Relaxed structures: SrZn3

Films of SrZn3 with (100) faces were cut to different thicknesses. Each has the bulk's composition, and bare surfaces. The in-plane lattice was held at the bulk's, and all atoms relaxed.

SrZn3 (Pmmn), relaxed in PBEsol:
{"group": "Pmmn", "origin": 2, "cell": {"a": 4.298, "b": 6.546, "c": 6.09}, "sites": [["Sr", "2a", 0.25, 0.25, 0.1079], ["Zn", "2b", 0.25, 0.75, 0.321], ["Zn", "4e", 0.25, 0.0431, 0.6113]]}

SrZn3 (Pmmn), relaxed in r2SCAN+SOC:
{"group": "Pmmn", "origin": 2, "cell": {"a": 4.284, "b": 6.913, "c": 6.02}, "sites": [["Sr", "2a", 0.25, 0.25, 0.1077], ["Zn", "2b", 0.25, 0.75, 0.3479], ["Zn", "4e", 0.25, 0.0508, 0.6076]]}

The (100) surface of SrZn3 (Pmmn), 4.3 Å film, relaxed in r2SCAN:
8
Lattice="6.9202 0 0 0 6.0185 0 0 0 15.1482" pbc="T T F"
Sr 3.46 0.62 6.541
Zn 2.063 3.644 6.511
Zn 4.857 3.644 6.511
Zn 0 2.112 6.556
Zn 1.397 2.375 8.638
Zn 5.523 2.375 8.638
Zn 3.46 3.907 8.592
Sr 0 5.398 8.608

The (100) surface of SrZn3 (Pmmn), 4.3 Å film, relaxed in PBEsol:
8
Lattice="6.545 0 0 0 6.0905 0 0 0 15.1482" pbc="T T F"
Sr 3.273 0.625 6.442
Zn 1.868 3.678 6.472
Zn 4.678 3.678 6.472
Zn 0 1.891 6.574
Zn 3.273 4.199 8.575
Zn 1.405 2.413 8.676
Zn 5.14 2.413 8.676
Sr 0 5.466 8.706

The (100) surface of SrZn3 (Pmmn), 4.3 Å film, relaxed in r2SCAN+SOC:
8
Lattice="6.9136 0 0 0 6.02 0 0 0 15.1482" pbc="T T F"
Sr 3.457 0.619 6.54
Zn 0 2.121 6.55
Zn 2.068 3.64 6.509
Zn 4.846 3.64 6.509
Zn 1.389 2.38 8.639
Zn 5.524 2.38 8.639
Zn 3.457 3.899 8.598
Sr 0 5.401 8.608

The (100) surface of SrZn3 (Pmmn), 6.4 Å film, relaxed in r2SCAN:
12
Lattice="6.9202 0 0 0 6.0185 0 0 0 17.2965" pbc="T T F"
Sr 3.46 0.593 5.954
Zn 2.194 3.586 6.995
Zn 4.726 3.586 6.995
Zn 0 2.359 7.154
Zn 2.121 1.618 8.648
Zn 4.799 1.618 8.648
Zn 3.46 5.197 8.648
Sr 0 5.33 8.648
Zn 0 2.359 10.143
Zn 2.194 3.586 10.302
Zn 4.726 3.586 10.302
Sr 3.46 0.593 11.342

The (100) surface of SrZn3 (Pmmn), 6.4 Å film, relaxed in PBEsol:
12
Lattice="6.545 0 0 0 6.0905 0 0 0 17.2965" pbc="T T F"
Sr 3.273 0.636 5.991
Zn 2.039 3.658 6.953
Zn 4.506 3.658 6.953
Zn 0 2.232 7.118
Zn 2.008 1.703 8.648
Zn 4.537 1.703 8.648
Zn 3.273 5.271 8.648
Sr 0 5.374 8.648
Zn 0 2.232 10.178
Zn 2.039 3.658 10.344
Zn 4.506 3.658 10.344
Sr 3.273 0.636 11.306

The (100) surface of SrZn3 (Pmmn), 6.4 Å film, relaxed in r2SCAN+SOC:
12
Lattice="6.9136 0 0 0 6.02 0 0 0 17.2965" pbc="T T F"
Sr 3.457 0.593 5.954
Zn 2.193 3.586 6.995
Zn 4.72 3.586 6.995
Zn 0 2.359 7.155
Zn 2.12 1.62 8.648
Zn 4.794 1.62 8.648
Zn 3.457 5.201 8.648
Sr 0 5.332 8.648
Zn 0 2.359 10.141
Zn 2.193 3.586 10.301
Zn 4.72 3.586 10.301
Sr 3.457 0.593 11.343

The (100) surface of SrZn3 (Pmmn), 8.6 Å film, relaxed in r2SCAN:
16
Lattice="6.9202 0 0 0 6.0185 0 0 0 19.4447" pbc="T T F"
Sr 3.46 0.527 6.351
Zn 2.203 3.522 6.57
Zn 4.717 3.522 6.57
Zn 0 2.269 6.655
Sr 0 5.345 8.531
Zn 1.576 2.219 8.664
Zn 5.344 2.219 8.664
Zn 3.46 4.15 8.786
Zn 0 1.869 10.659
Zn 1.884 3.8 10.781
Zn 5.036 3.8 10.781
Sr 3.46 0.673 10.914
Zn 3.46 3.75 12.79
Zn 1.257 2.497 12.875
Zn 5.663 2.497 12.875
Sr 0 5.491 13.093

The (100) surface of SrZn3 (Pmmn), 8.6 Å film, relaxed in PBEsol:
16
Lattice="6.545 0 0 0 6.0905 0 0 0 19.4447" pbc="T T F"
Sr 3.273 0.601 6.309
Zn 2.015 3.619 6.494
Zn 4.53 3.619 6.494
Zn 0 2.123 6.588
Sr 0 5.43 8.532
Zn 1.491 2.289 8.665
Zn 5.054 2.289 8.665
Zn 3.273 4.288 8.716
Zn 0 1.803 10.729
Zn 1.782 3.801 10.78
Zn 4.763 3.801 10.78
Sr 3.273 0.66 10.912
Zn 3.273 3.967 12.856
Zn 1.258 2.472 12.951
Zn 5.287 2.472 12.951
Sr 0 5.49 13.136

The (100) surface of SrZn3 (Pmmn), 8.6 Å film, relaxed in r2SCAN+SOC:
16
Lattice="6.9136 0 0 0 6.02 0 0 0 19.4447" pbc="T T F"
Sr 3.457 0.53 6.348
Zn 0 2.268 6.645
Zn 2.199 3.523 6.565
Zn 4.715 3.523 6.565
Sr 0 5.346 8.534
Zn 1.566 2.225 8.663
Zn 5.348 2.225 8.663
Zn 3.457 4.15 8.78
Zn 0 1.87 10.665
Zn 1.891 3.795 10.782
Zn 5.023 3.795 10.782
Sr 3.457 0.674 10.911
Zn 3.457 3.752 12.8
Zn 1.258 2.497 12.88
Zn 5.656 2.497 12.88
Sr 0 5.49 13.097

The (100) surface of SrZn3 (Pmmn), 10.7 Å film, relaxed in r2SCAN:
20
Lattice="6.9202 0 0 0 6.0185 0 0 0 21.593" pbc="T T F"
Sr 3.46 0.542 6.341
Zn 0 2.333 6.545
Zn 2.186 3.5 6.511
Zn 4.734 3.5 6.511
Sr 0 5.386 8.546
Zn 1.428 2.324 8.663
Zn 5.492 2.324 8.663
Zn 3.46 4.071 8.704
Sr 3.46 0.7 10.796
Zn 0 1.999 10.796
Zn 2.007 3.713 10.796
Zn 4.913 3.713 10.796
Zn 1.428 2.324 12.929
Zn 5.492 2.324 12.929
Zn 3.46 4.071 12.889
Sr 0 5.386 13.047
Zn 0 2.333 15.048
Zn 2.186 3.5 15.082
Zn 4.734 3.5 15.082
Sr 3.46 0.542 15.252

The (100) surface of SrZn3 (Pmmn), 10.7 Å film, relaxed in PBEsol:
20
Lattice="6.545 0 0 0 6.0905 0 0 0 21.593" pbc="T T F"
Sr 3.273 0.597 6.294
Zn 2.001 3.587 6.443
Zn 4.544 3.587 6.443
Zn 0 2.09 6.508
Sr 0 5.448 8.556
Zn 1.403 2.369 8.655
Zn 5.142 2.369 8.655
Zn 3.273 4.266 8.657
Sr 3.273 0.69 10.796
Zn 0 1.944 10.796
Zn 1.892 3.76 10.796
Zn 4.653 3.76 10.796
Zn 1.403 2.369 12.938
Zn 5.142 2.369 12.938
Zn 3.273 4.266 12.936
Sr 0 5.448 13.037
Zn 0 2.09 15.085
Zn 2.001 3.587 15.15
Zn 4.544 3.587 15.15
Sr 3.273 0.597 15.299

The (100) surface of SrZn3 (Pmmn), 10.7 Å film, relaxed in r2SCAN+SOC:
20
Lattice="6.9136 0 0 0 6.02 0 0 0 21.593" pbc="T T F"
Sr 3.457 0.542 6.339
Zn 0 2.331 6.544
Zn 2.184 3.499 6.508
Zn 4.729 3.499 6.508
Sr 0 5.387 8.545
Zn 1.426 2.327 8.664
Zn 5.488 2.327 8.664
Zn 3.457 4.073 8.702
Sr 3.457 0.7 10.796
Zn 0 2.001 10.796
Zn 2.006 3.715 10.796
Zn 4.908 3.715 10.796
Zn 1.426 2.327 12.929
Zn 5.488 2.327 12.929
Zn 3.457 4.073 12.891
Sr 0 5.387 13.048
Zn 0 2.331 15.049
Zn 2.184 3.499 15.085
Zn 4.729 3.499 15.085
Sr 3.457 0.542 15.254
